Relaxed structures: Hg2SSe

One point defect at a time was put into Hg2SSe: S vacancy; Se vacancy; S interstitial. The perfect cell has 36 atoms. Its lattice was held, and the atoms relaxed.

A neutral S vacancy in Hg2SSe (P3m1), 36-atom cell, relaxed in PBE (VASP):
{"group": "R3m", "cell": {"a": 13.01, "c": 21.312}, "sites": [["Hg", "3a", 0, 0, 0.1068], ["Hg", "3a", 0, 0, 0.4503], ["Hg", "3a", 0, 0, 0.8791], ["Hg", "9b", 0.1972, 0.3944, 0.6118], ["Hg", "9b", 0.2208, 0.1104, 0.2715], ["Hg", "9b", 0.2216, 0.4432, 0.2799], ["Hg", "18c", 0.015, 0.3358, 0.4389], ["S", "3a", 0, 0, 0.23], ["S", "3a", 0, 0, 0.5696], ["S", "18c", 0.0007, 0.3389, 0.8979], ["Se", "9b", 0.1926, 0.0963, 0.7378], ["Se", "9b", 0.2202, 0.4404, 0.734], ["Se", "9b", 0.2208, 0.1104, 0.3988]]}

A neutral Se vacancy in Hg2SSe (P3m1), 36-atom cell, relaxed in PBE (VASP):
{"group": "R3m", "cell": {"a": 13.01, "c": 21.312}, "sites": [["Hg", "3a", 0, 0, 0.1436], ["Hg", "3a", 0, 0, 0.4942], ["Hg", "3a", 0, 0, 0.8273], ["Hg", "9b", 0.0616, 0.5308, 0.0114], ["Hg", "9b", 0.1078, 0.2156, 0.0114], ["Hg", "9b", 0.1094, 0.5547, 0.333], ["Hg", "18c", 0.0013, 0.3284, 0.8286], ["S", "9b", 0.1091, 0.5545, 0.799], ["S", "9b", 0.11, 0.555, 0.1271], ["S", "9b", 0.1101, 0.2202, 0.7895], ["Se", "3a", 0, 0, 0.622], ["Se", "3a", 0, 0, 0.957], ["Se", "18c", 0.0035, 0.3413, 0.6235]]}

A neutral S interstitial in Hg2SSe (P3m1), 36-atom cell, relaxed in PBE (VASP):
37
Lattice="0 7.5111 7.1039 -6.5048 3.7556 -7.1039 -6.5048 -3.7556 7.1039" pbc="T T T"
Hg -6.482 3.639 -3.414
Se -6.501 3.782 -0.8
Hg -1.996 0.688 -0.458
Hg -8.739 5.019 0.048
Hg -10.71 1.253 0.198
Hg -6.518 1.306 0.236
Hg -4.203 4.927 0.157
Hg -6.341 8.776 0.162
S -1.244 1.33 2.007
S -10.816 1.246 2.735
S -3.093 1.861 2.708
S -8.75 5.01 2.676
S -4.469 5.164 2.712
S -6.524 8.742 2.715
S -6.543 1.31 2.77
Hg -4.287 7.651 3.41
Hg -10.906 3.732 3.506
Hg -6.594 3.826 3.535
Hg -8.68 7.459 3.509
Hg -4.415 -0.164 3.597
Hg -8.669 0.165 3.591
Hg -2.326 4.172 3.794
Se -8.728 -0.248 6.22
Se -6.516 3.638 6.245
Se -10.788 3.665 6.22
Se -8.588 7.502 6.216
Se -4.428 7.494 6.16
Se -4.389 -0.034 6.287
Se -2.118 3.837 6.394
Hg -6.674 1.079 7.209
Hg -8.654 4.993 7.162
Hg -4.417 5.002 7.161
S -6.589 1.211 9.802
S -4.326 4.994 9.77
S -8.645 5.095 9.777
Hg -6.535 3.721 10.351
Se -6.139 3.606 13.082
